Relaxed structures: In3Se2S

Biaxial strain was applied to In3Se2S in the (001) plane. Positive strain is tensile. Indices refer to the conventional cell of the ordered crystal (Cm). On the hexagonal axes of the simpler crystal in which S and Se aren't told apart, (001) is of the type {0001}. The atoms and the rest of the lattice relaxed, so that the only stress is the imposed one.

In3Se2S (Cm), relaxed in PBE+D3(BJ) (VASP):
{"group": "Cm", "cell": {"a": 20.684, "b": 3.987, "c": 8.552, "beta": 105.61}, "sites": [["In", "2a", 0.0392, 0, 0.34], ["In", "2a", 0.1663, 0.5, 0.998], ["In", "2a", 0.2028, 0.5, 0.3374], ["In", "2a", 0.3343, 0, 0.9971], ["In", "2a", 0.3709, 0, 0.3364], ["In", "2a", 0.4989, 0.5, 0.001], ["S", "2a", 0.1087, 0.5, 0.4772], ["S", "2a", 0.3737, 0.5, 0.8606], ["Se", "2a", 0.0365, 0.5, 0.8407], ["Se", "2a", 0.205, 0, 0.8389], ["Se", "2a", 0.2767, 0, 0.4958], ["Se", "2a", 0.4446, 0.5, 0.4964]]}

In3Se2S (Cm), -3% biaxial strain in the (001) plane, relaxed in PBE+D3(BJ) (VASP):
{"group": "Cm", "cell": {"a": 20.063, "b": 3.867, "c": 8.709, "beta": 104.89}, "sites": [["In", "2a", 0.0384, 0, 0.3362], ["In", "2a", 0.1667, 0.5, 0.0015], ["In", "2a", 0.2028, 0.5, 0.3328], ["In", "2a", 0.3344, 0, 0.0015], ["In", "2a", 0.3704, 0, 0.3327], ["In", "2a", 0.4997, 0.5, 0.0053], ["S", "2a", 0.109, 0.5, 0.4777], ["S", "2a", 0.3736, 0.5, 0.8602], ["Se", "2a", 0.0363, 0.5, 0.8398], ["Se", "2a", 0.2049, 0, 0.8375], ["Se", "2a", 0.2768, 0, 0.4967], ["Se", "2a", 0.4447, 0.5, 0.4975]]}

In3Se2S (Cm), -1.5% biaxial strain in the (001) plane, relaxed in PBE+D3(BJ) (VASP):
{"group": "Cm", "cell": {"a": 20.373, "b": 3.927, "c": 8.633, "beta": 105.23}, "sites": [["In", "2a", 0.0007, 0, 0.9969], ["In", "2a", 0.1294, 0.5, 0.6655], ["In", "2a", 0.1655, 0.5, 0.0006], ["In", "2a", 0.2973, 0, 0.665], ["In", "2a", 0.3335, 0, 0.0001], ["In", "2a", 0.4612, 0.5, 0.662], ["S", "2a", 0.1263, 0, 0.1396], ["S", "2a", 0.3912, 0, 0.5226], ["Se", "2a", 0.0554, 0, 0.5031], ["Se", "2a", 0.2233, 0.5, 0.504], ["Se", "2a", 0.295, 0.5, 0.1616], ["Se", "2a", 0.4635, 0, 0.1597]]}

In3Se2S (Cm), +1.5% biaxial strain in the (001) plane, relaxed in PBE+D3(BJ) (VASP):
{"group": "Cm", "cell": {"a": 20.994, "b": 4.047, "c": 8.464, "beta": 105.99}, "sites": [["In", "2a", 0.0016, 0, 0.0017], ["In", "2a", 0.1288, 0.5, 0.6613], ["In", "2a", 0.1658, 0.5, 0.0054], ["In", "2a", 0.2971, 0, 0.66], ["In", "2a", 0.334, 0, 0.0041], ["In", "2a", 0.4605, 0.5, 0.658], ["S", "2a", 0.1263, 0, 0.1394], ["S", "2a", 0.3914, 0, 0.523], ["Se", "2a", 0.0553, 0, 0.5037], ["Se", "2a", 0.2233, 0.5, 0.5041], ["Se", "2a", 0.2949, 0.5, 0.1608], ["Se", "2a", 0.4634, 0, 0.1592]]}

In3Se2S (Cm), +3% biaxial strain in the (001) plane, relaxed in PBE+D3(BJ) (VASP):
{"group": "Cm", "cell": {"a": 21.304, "b": 4.106, "c": 8.375, "beta": 106.43}, "sites": [["In", "2a", 0.002, 0, 0.0044], ["In", "2a", 0.1285, 0.5, 0.6592], ["In", "2a", 0.1659, 0.5, 0.0081], ["In", "2a", 0.297, 0, 0.6572], ["In", "2a", 0.3343, 0, 0.0061], ["In", "2a", 0.4601, 0.5, 0.6557], ["S", "2a", 0.1262, 0, 0.1394], ["S", "2a", 0.3914, 0, 0.5228], ["Se", "2a", 0.0553, 0, 0.5039], ["Se", "2a", 0.2232, 0.5, 0.5044], ["Se", "2a", 0.295, 0.5, 0.1604], ["Se", "2a", 0.4634, 0, 0.1591]]}

In3Se2S (Cm), +3% biaxial strain in the (001) plane, other dimensions held, relaxed in PBE+D3(BJ) (VASP):
{"group": "Cm", "cell": {"a": 21.304, "b": 4.106, "c": 8.571, "beta": 106.05}, "sites": [["In", "2a", 0.0016, 0, 0.0014], ["In", "2a", 0.1287, 0.5, 0.661], ["In", "2a", 0.1654, 0.5, 0.0028], ["In", "2a", 0.2975, 0, 0.6618], ["In", "2a", 0.3339, 0, 0.0036], ["In", "2a", 0.4607, 0.5, 0.66], ["S", "2a", 0.1257, 0, 0.1324], ["S", "2a", 0.3921, 0, 0.5298], ["Se", "2a", 0.0556, 0, 0.5089], ["Se", "2a", 0.2243, 0.5, 0.5106], ["Se", "2a", 0.2939, 0.5, 0.1545], ["Se", "2a", 0.4629, 0, 0.1538]]}
